Relaxed structures: Cd2Zn2STe3

In Cd2Zn2STe3, one Te atom in 12 (site 2 of 2) was replaced by Se or Sb. All runs used one cell of 32 atoms, in which the atoms and the lattice relaxed.

Cd2Zn2STe3 (Amm2), relaxed in r2SCAN (VASP):
{"group": "Amm2", "cell": {"a": 4.368, "b": 8.634, "c": 12.419}, "sites": [["Cd", "2b", 0.5, 0, 0.0002], ["Cd", "2b", 0.5, 0, 0.5154], ["S", "2a", 0, 0, 0.6351], ["Te", "2a", 0, 0, 0.1367], ["Te", "4e", 0.5, 0.2479, 0.3631], ["Zn", "4d", 0, 0.2301, 0.7432]]}

Cd2Zn2STe3 (Amm2), relaxed in PBEsol (Quantum ESPRESSO):
{"group": "Amm2", "cell": {"a": 4.334, "b": 8.575, "c": 12.301}, "sites": [["Cd", "2b", 0.5, 0, 0.0006], ["Cd", "2b", 0.5, 0, 0.5154], ["S", "2a", 0, 0, 0.6342], ["Te", "2a", 0, 0, 0.1376], ["Te", "4e", 0.5, 0.2478, 0.3634], ["Zn", "4d", 0, 0.229, 0.7428]]}

Cd2Zn2STe3 (Amm2), relaxed in GAM (VASP):
{"group": "Amm2", "cell": {"a": 4.495, "b": 8.903, "c": 12.752}, "sites": [["Cd", "2b", 0.5, 0, 0.0012], ["Cd", "2b", 0.5, 0, 0.5135], ["S", "2a", 0, 0, 0.6352], ["Te", "2a", 0, 0, 0.1364], ["Te", "4e", 0.5, 0.2497, 0.3638], ["Zn", "4d", 0, 0.2294, 0.743]]}

Se substituting for Te (site 2 of 2) in Cd2Zn2STe3 (Amm2), 1 in 12, relaxed in r2SCAN (VASP):
{"group": "Cmm2", "cell": {"a": 8.703, "b": 17.182, "c": 12.349}, "sites": [["Cd", "4c", 0.25, 0.25, 0.5023], ["Cd", "4c", 0.25, 0.25, 0.9842], ["Cd", "4d", 0.237, 0, 0.9927], ["Cd", "4d", 0.2489, 0.5, 0.4844], ["S", "2a", 0, 0, 0.3656], ["S", "2b", 0, 0.5, 0.364], ["S", "4e", 0, 0.2472, 0.865], ["Se", "2a", 0, 0, 0.861], ["Te", "2b", 0, 0.5, 0.8658], ["Te", "4e", 0, 0.2511, 0.3637], ["Te", "8f", 0.2482, 0.1249, 0.1346], ["Te", "8f", 0.2494, 0.1228, 0.6392], ["Zn", "4e", 0, 0.1155, 0.2574], ["Zn", "4e", 0, 0.1282, 0.7607], ["Zn", "4e", 0, 0.3645, 0.7593], ["Zn", "4e", 0, 0.3855, 0.2544]]}

Se substituting for Te (site 2 of 2) in Cd2Zn2STe3 (Amm2), 1 in 12, relaxed in PBEsol (Quantum ESPRESSO):
{"group": "Cmm2", "cell": {"a": 8.638, "b": 17.062, "c": 12.24}, "sites": [["Cd", "4c", 0.25, 0.25, 0.5015], ["Cd", "4c", 0.25, 0.25, 0.9848], ["Cd", "4d", 0.2383, 0, 0.9917], ["Cd", "4d", 0.2489, 0.5, 0.4848], ["S", "2a", 0, 0, 0.3667], ["S", "2b", 0, 0.5, 0.3652], ["S", "4e", 0, 0.2473, 0.8663], ["Se", "2a", 0, 0, 0.8612], ["Te", "2b", 0, 0.5, 0.8633], ["Te", "4e", 0, 0.2516, 0.3626], ["Te", "8f", 0.2479, 0.1246, 0.1344], ["Te", "8f", 0.2486, 0.123, 0.6391], ["Zn", "4e", 0, 0.1152, 0.2582], ["Zn", "4e", 0, 0.1286, 0.7628], ["Zn", "4e", 0, 0.3631, 0.7581], ["Zn", "4e", 0, 0.3866, 0.2539]]}

Se substituting for Te (site 2 of 2) in Cd2Zn2STe3 (Amm2), 1 in 12, relaxed in GAM (VASP):
{"group": "Cmm2", "cell": {"a": 8.949, "b": 17.72, "c": 12.684}, "sites": [["Cd", "4c", 0.25, 0.25, 0.5007], ["Cd", "4c", 0.25, 0.25, 0.9868], ["Cd", "4d", 0.2396, 0, 0.9918], ["Cd", "4d", 0.2493, 0.5, 0.4869], ["S", "2a", 0, 0, 0.3655], ["S", "2b", 0, 0.5, 0.3645], ["S", "4e", 0, 0.2477, 0.8657], ["Se", "2a", 0, 0, 0.8624], ["Te", "2b", 0, 0.5, 0.8639], ["Te", "4e", 0, 0.2511, 0.3636], ["Te", "8f", 0.2483, 0.1239, 0.1341], ["Te", "8f", 0.2487, 0.1241, 0.6385], ["Zn", "4e", 0, 0.1149, 0.2572], ["Zn", "4e", 0, 0.1296, 0.7617], ["Zn", "4e", 0, 0.3635, 0.7578], ["Zn", "4e", 0, 0.3863, 0.2547]]}

Sb substituting for Te (site 2 of 2) in Cd2Zn2STe3 (Amm2), 1 in 12, relaxed in r2SCAN (VASP):
{"group": "Cmm2", "cell": {"a": 8.636, "b": 17.267, "c": 12.52}, "sites": [["Cd", "4c", 0.25, 0.25, 0.5006], ["Cd", "4c", 0.25, 0.25, 0.9835], ["Cd", "4d", 0.2409, 0, 0.0012], ["Cd", "4d", 0.2494, 0, 0.485], ["S", "2a", 0, 0, 0.3636], ["S", "2b", 0, 0.5, 0.365], ["S", "4e", 0, 0.251, 0.8635], ["Sb", "2a", 0, 0, 0.859], ["Te", "2b", 0, 0.5, 0.8654], ["Te", "4e", 0, 0.2496, 0.3631], ["Te", "8f", 0.2487, 0.3735, 0.1366], ["Te", "8f", 0.2497, 0.1239, 0.6357], ["Zn", "4e", 0, 0.1151, 0.2561], ["Zn", "4e", 0, 0.1329, 0.7607], ["Zn", "4e", 0, 0.3654, 0.7562], ["Zn", "4e", 0, 0.3849, 0.259]]}

Sb substituting for Te (site 2 of 2) in Cd2Zn2STe3 (Amm2), 1 in 12, relaxed in PBEsol (Quantum ESPRESSO):
{"group": "Cmm2", "cell": {"a": 8.56, "b": 17.151, "c": 12.411}, "sites": [["Cd", "4c", 0.25, 0.25, 0.5001], ["Cd", "4c", 0.25, 0.25, 0.9838], ["Cd", "4d", 0.2394, 0, 0.0006], ["Cd", "4d", 0.2496, 0, 0.4854], ["S", "2a", 0, 0, 0.3648], ["S", "2b", 0, 0.5, 0.3657], ["S", "4e", 0, 0.2513, 0.8644], ["Sb", "2a", 0, 0, 0.8568], ["Te", "2b", 0, 0.5, 0.8656], ["Te", "4e", 0, 0.2498, 0.3619], ["Te", "8f", 0.2491, 0.3735, 0.1361], ["Te", "8f", 0.2495, 0.124, 0.6356], ["Zn", "4e", 0, 0.1145, 0.2571], ["Zn", "4e", 0, 0.1341, 0.7613], ["Zn", "4e", 0, 0.3657, 0.757], ["Zn", "4e", 0, 0.3857, 0.2585]]}

Sb substituting for Te (site 2 of 2) in Cd2Zn2STe3 (Amm2), 1 in 12, relaxed in GAM (VASP):
{"group": "Cmm2", "cell": {"a": 8.908, "b": 17.835, "c": 12.839}, "sites": [["Cd", "4c", 0.25, 0.25, 0.4995], ["Cd", "4c", 0.25, 0.25, 0.9851], ["Cd", "4d", 0.2445, 0, 0.001], ["Cd", "4d", 0.2492, 0.5, 0.4867], ["S", "2a", 0, 0, 0.3643], ["S", "2b", 0, 0.5, 0.364], ["S", "4e", 0, 0.251, 0.8639], ["Sb", "2a", 0, 0, 0.8603], ["Te", "2b", 0, 0.5, 0.8637], ["Te", "4e", 0, 0.2498, 0.3633], ["Te", "8f", 0.2495, 0.3743, 0.136], ["Te", "8f", 0.2499, 0.1248, 0.6349], ["Zn", "4e", 0, 0.1145, 0.2574], ["Zn", "4e", 0, 0.1327, 0.7622], ["Zn", "4e", 0, 0.3642, 0.7552], ["Zn", "4e", 0, 0.3854, 0.2579]]}
